Relaxed structures: Ti8SnGeN4O2

Biaxial strain was applied to Ti8SnGeN4O2 in the (001) plane. Positive strain is tensile. Indices refer to the conventional cell of the ordered crystal (Imm2). On the hexagonal axes of the simpler crystal in which Ge and Sn aren't told apart, (001) is of the type {10-10}. The atoms and the rest of the lattice relaxed, so that the only stress is the imposed one.

Ti8SnGeN4O2 (Imm2), -1.2% biaxial strain in the (001) plane, relaxed in r2SCAN:
{"group": "Imm2", "cell": {"a": 3.003, "b": 23.028, "c": 5.307}, "sites": [["Ge", "2a", 0, 0, 0.9959], ["N", "4d", 0, 0.1425, 0.3326], ["N", "4d", 0, 0.3564, 0.334], ["O", "4d", 0, 0.2501, 0.6671], ["Sn", "2b", 0, 0.5, 0.0021], ["Ti", "4d", 0, 0.0961, 0.6698], ["Ti", "4d", 0, 0.1901, 0.0024], ["Ti", "4d", 0, 0.3102, 0.0002], ["Ti", "4d", 0, 0.4059, 0.6616]]}

Ti8SnGeN4O2 (Imm2), -1.2% biaxial strain in the (001) plane, relaxed in PBEsol:
{"group": "Imm2", "cell": {"a": 2.979, "b": 22.931, "c": 5.264}, "sites": [["Ge", "2a", 0, 0, 0.9959], ["N", "4d", 0, 0.1421, 0.3327], ["N", "4d", 0, 0.3567, 0.3339], ["O", "4d", 0, 0.2501, 0.6675], ["Sn", "2b", 0, 0.5, 0.0013], ["Ti", "4d", 0, 0.0961, 0.6697], ["Ti", "4d", 0, 0.1902, 0.0027], ["Ti", "4d", 0, 0.3101, 0], ["Ti", "4d", 0, 0.4057, 0.6616]]}

Ti8SnGeN4O2 (Imm2), -2.4% biaxial strain in the (001) plane, relaxed in r2SCAN:
{"group": "Imm2", "cell": {"a": 2.967, "b": 22.748, "c": 5.358}, "sites": [["Ge", "2a", 0, 0, 0.9928], ["N", "4d", 0, 0.1422, 0.3325], ["N", "4d", 0, 0.3566, 0.3342], ["O", "4d", 0, 0.2501, 0.6682], ["Sn", "2b", 0, 0.5, 0.9988], ["Ti", "4d", 0, 0.0957, 0.6695], ["Ti", "4d", 0, 0.19, 0.0044], ["Ti", "4d", 0, 0.3103, 0.0016], ["Ti", "4d", 0, 0.4064, 0.6605]]}

Ti8SnGeN4O2 (Imm2), -2.4% biaxial strain in the (001) plane, relaxed in PBEsol:
{"group": "Imm2", "cell": {"a": 2.943, "b": 22.653, "c": 5.315}, "sites": [["Ge", "2a", 0, 0, 0.0074], ["N", "4d", 0, 0.1418, 0.6673], ["N", "4d", 0, 0.3568, 0.666], ["O", "4d", 0, 0.2501, 0.331], ["Sn", "2b", 0, 0.5, 0.0022], ["Ti", "4d", 0, 0.0957, 0.3308], ["Ti", "4d", 0, 0.1902, 0.9952], ["Ti", "4d", 0, 0.3102, 0.9986], ["Ti", "4d", 0, 0.4062, 0.3397]]}

Ti8SnGeN4O2 (Imm2), -3.6% biaxial strain in the (001) plane, relaxed in r2SCAN:
{"group": "Imm2", "cell": {"a": 2.93, "b": 22.468, "c": 5.417}, "sites": [["Ge", "2a", 0, 0, 0.9894], ["N", "4d", 0, 0.1419, 0.3324], ["N", "4d", 0, 0.3567, 0.3344], ["O", "4d", 0, 0.2501, 0.6694], ["Sn", "2b", 0, 0.5, 0.9951], ["Ti", "4d", 0, 0.0953, 0.6695], ["Ti", "4d", 0, 0.19, 0.0062], ["Ti", "4d", 0, 0.3103, 0.003], ["Ti", "4d", 0, 0.4069, 0.6596]]}

Ti8SnGeN4O2 (Imm2), -3.6% biaxial strain in the (001) plane, relaxed in PBEsol:
{"group": "Imm2", "cell": {"a": 2.907, "b": 22.374, "c": 5.372}, "sites": [["Ge", "2a", 0, 0, 0.0111], ["N", "4d", 0, 0.1415, 0.6674], ["N", "4d", 0, 0.3569, 0.6659], ["O", "4d", 0, 0.2501, 0.3292], ["Sn", "2b", 0, 0.5, 0.006], ["Ti", "4d", 0, 0.0953, 0.331], ["Ti", "4d", 0, 0.1901, 0.9932], ["Ti", "4d", 0, 0.3102, 0.9972], ["Ti", "4d", 0, 0.4067, 0.3408]]}

Ti8SnGeN4O2 (Imm2), -3.6% biaxial strain in the (001) plane, other dimensions held, relaxed in r2SCAN:
{"group": "Imm2", "cell": {"a": 2.93, "b": 22.468, "c": 5.26}, "sites": [["Ge", "2a", 0, 0, 0.9922], ["N", "4d", 0, 0.1417, 0.3323], ["N", "4d", 0, 0.3569, 0.3343], ["O", "4d", 0, 0.25, 0.6695], ["Sn", "2b", 0, 0.5, 0.9989], ["Ti", "4d", 0, 0.095, 0.6696], ["Ti", "4d", 0, 0.1903, 0.0043], ["Ti", "4d", 0, 0.3101, 0.0012], ["Ti", "4d", 0, 0.4073, 0.6599]]}

Ti8SnGeN4O2 (Imm2), -3.6% biaxial strain in the (001) plane, other dimensions held, relaxed in PBEsol:
{"group": "Imm2", "cell": {"a": 2.907, "b": 22.374, "c": 5.218}, "sites": [["Ge", "2a", 0, 0, 0.9921], ["N", "4d", 0, 0.1413, 0.3325], ["N", "4d", 0, 0.3571, 0.3341], ["O", "4d", 0, 0.25, 0.6701], ["Sn", "2b", 0, 0.5, 0.9981], ["Ti", "4d", 0, 0.095, 0.6694], ["Ti", "4d", 0, 0.1904, 0.0047], ["Ti", "4d", 0, 0.31, 0.001], ["Ti", "4d", 0, 0.4071, 0.6598]]}
